Relaxed structures: Ag

In pure Ag, one Ag atom in 36 (site 2 of 2) was replaced by Cr, As or Ta. All runs used one cell of 36 atoms, in which the atoms and the lattice relaxed.

Cr substituting for Ag (site 2 of 2) in Ag (P63/mmc), 1 in 36, spin-polarized, relaxed in r2SCAN:
{"group": "P-6m2", "cell": {"a": 8.726, "c": 9.446}, "sites": [["Ag", "1c", "1/3", "2/3", 0], ["Ag", "1e", "2/3", "1/3", 0], ["Ag", "3k", 0.1112, 0.2224, 0.5], ["Ag", "3k", 0.1112, 0.5556, 0.5], ["Ag", "3k", 0.4447, 0.2223, 0.5], ["Ag", "6l", 0.3325, 0.0002, 0], ["Ag", "6n", 0.2214, 0.1107, 0.2496], ["Ag", "6n", 0.2222, 0.4444, 0.2497], ["Ag", "6n", 0.5556, 0.1111, 0.2501], ["Cr", "1a", 0, 0, 0]]}

Cr substituting for Ag (site 2 of 2) in Ag (P63/mmc), 1 in 36, spin-polarized, relaxed in PBEsol:
{"group": "P-6m2", "cell": {"a": 8.618, "c": 9.323}, "sites": [["Ag", "1c", "1/3", "2/3", 0], ["Ag", "1e", "2/3", "1/3", 0], ["Ag", "3k", 0.1111, 0.2223, 0.5], ["Ag", "3k", 0.1112, 0.5556, 0.5], ["Ag", "3k", 0.4446, 0.2223, 0.5], ["Ag", "6l", 0.332, 0.0001, 0], ["Ag", "6n", 0.2212, 0.1106, 0.2492], ["Ag", "6n", 0.2222, 0.4444, 0.2498], ["Ag", "6n", 0.5556, 0.1111, 0.25], ["Cr", "1a", 0, 0, 0]]}

Cr substituting for Ag (site 2 of 2) in Ag (P63/mmc), 1 in 36, spin-polarized, relaxed in r2SCAN+rVV10:
{"group": "P-6m2", "cell": {"a": 8.667, "c": 9.381}, "sites": [["Ag", "1c", "1/3", "2/3", 0], ["Ag", "1e", "2/3", "1/3", 0], ["Ag", "3k", 0.1112, 0.2224, 0.5], ["Ag", "3k", 0.1112, 0.5556, 0.5], ["Ag", "3k", 0.4447, 0.2223, 0.5], ["Ag", "6l", 0.3325, 0.0001, 0], ["Ag", "6n", 0.2215, 0.1108, 0.2496], ["Ag", "6n", 0.2222, 0.4444, 0.2497], ["Ag", "6n", 0.5556, 0.1111, 0.25], ["Cr", "1a", 0, 0, 0]]}

As substituting for Ag (site 2 of 2) in Ag (P63/mmc), 1 in 36, relaxed in r2SCAN:
{"group": "P-6m2", "cell": {"a": 8.737, "c": 9.451}, "sites": [["Ag", "1c", "1/3", "2/3", 0], ["Ag", "1e", "2/3", "1/3", 0], ["Ag", "3k", 0.111, 0.5555, 0.5], ["Ag", "3k", 0.111, 0.2221, 0.5], ["Ag", "3k", 0.4434, 0.2217, 0.5], ["Ag", "6l", 0.3358, 0.0001, 0], ["Ag", "6n", 0.2227, 0.4454, 0.251], ["Ag", "6n", 0.223, 0.1115, 0.2502], ["Ag", "6n", 0.5557, 0.1114, 0.2512], ["As", "1a", 0, 0, 0]]}

As substituting for Ag (site 2 of 2) in Ag (P63/mmc), 1 in 36, relaxed in PBEsol:
{"group": "P-6m2", "cell": {"a": 8.617, "c": 9.355}, "sites": [["Ag", "1c", "1/3", "2/3", 0], ["Ag", "1e", "2/3", "1/3", 0], ["Ag", "3k", 0.111, 0.2221, 0.5], ["Ag", "3k", 0.1112, 0.5556, 0.5], ["Ag", "3k", 0.4437, 0.2219, 0.5], ["Ag", "6l", 0.3349, 0, 0], ["Ag", "6n", 0.2224, 0.1112, 0.2499], ["Ag", "6n", 0.2225, 0.4451, 0.2506], ["Ag", "6n", 0.5557, 0.1114, 0.2508], ["As", "1a", 0, 0, 0]]}

As substituting for Ag (site 2 of 2) in Ag (P63/mmc), 1 in 36, relaxed in r2SCAN+rVV10:
{"group": "P-6m2", "cell": {"a": 8.672, "c": 9.399}, "sites": [["Ag", "1c", "1/3", "2/3", 0], ["Ag", "1e", "2/3", "1/3", 0], ["Ag", "3k", 0.111, 0.5555, 0.5], ["Ag", "3k", 0.1111, 0.2221, 0.5], ["Ag", "3k", 0.4435, 0.2218, 0.5], ["Ag", "6l", 0.3356, 0.0002, 0], ["Ag", "6n", 0.2226, 0.4453, 0.2509], ["Ag", "6n", 0.2229, 0.1114, 0.2502], ["Ag", "6n", 0.5557, 0.1113, 0.251], ["As", "1a", 0, 0, 0]]}

Ta substituting for Ag (site 2 of 2) in Ag (P63/mmc), 1 in 36, relaxed in r2SCAN:
{"group": "P-6m2", "cell": {"a": 8.72, "c": 9.466}, "sites": [["Ag", "1c", "1/3", "2/3", 0], ["Ag", "1e", "2/3", "1/3", 0], ["Ag", "3k", 0.1113, 0.2226, 0.5], ["Ag", "3k", 0.1116, 0.5558, 0.5], ["Ag", "3k", 0.4448, 0.2224, 0.5], ["Ag", "6l", 0.3313, 0.0002, 0], ["Ag", "6n", 0.221, 0.1105, 0.2493], ["Ag", "6n", 0.2227, 0.4454, 0.2498], ["Ag", "6n", 0.5559, 0.1118, 0.2502], ["Ta", "1a", 0, 0, 0]]}

Ta substituting for Ag (site 2 of 2) in Ag (P63/mmc), 1 in 36, relaxed in PBEsol:
{"group": "P-6m2", "cell": {"a": 8.61, "c": 9.363}, "sites": [["Ag", "1c", "1/3", "2/3", 0], ["Ag", "1e", "2/3", "1/3", 0], ["Ag", "3k", 0.1111, 0.2222, 0.5], ["Ag", "3k", 0.1116, 0.5558, 0.5], ["Ag", "3k", 0.4453, 0.2227, 0.5], ["Ag", "6l", 0.3316, 0.0001, 0], ["Ag", "6n", 0.2213, 0.1107, 0.2496], ["Ag", "6n", 0.2226, 0.4452, 0.25], ["Ag", "6n", 0.5558, 0.1116, 0.25], ["Ta", "1a", 0, 0, 0]]}

Ta substituting for Ag (site 2 of 2) in Ag (P63/mmc), 1 in 36, relaxed in r2SCAN+rVV10:
{"group": "P-6m2", "cell": {"a": 8.661, "c": 9.405}, "sites": [["Ag", "1c", "1/3", "2/3", 0], ["Ag", "1e", "2/3", "1/3", 0], ["Ag", "3k", 0.1112, 0.2224, 0.5], ["Ag", "3k", 0.1116, 0.5558, 0.5], ["Ag", "3k", 0.445, 0.2225, 0.5], ["Ag", "6l", 0.3317, 0.0002, 0], ["Ag", "6n", 0.2213, 0.1106, 0.2496], ["Ag", "6n", 0.2226, 0.4452, 0.2498], ["Ag", "6n", 0.5559, 0.1117, 0.2501], ["Ta", "1a", 0, 0, 0]]}
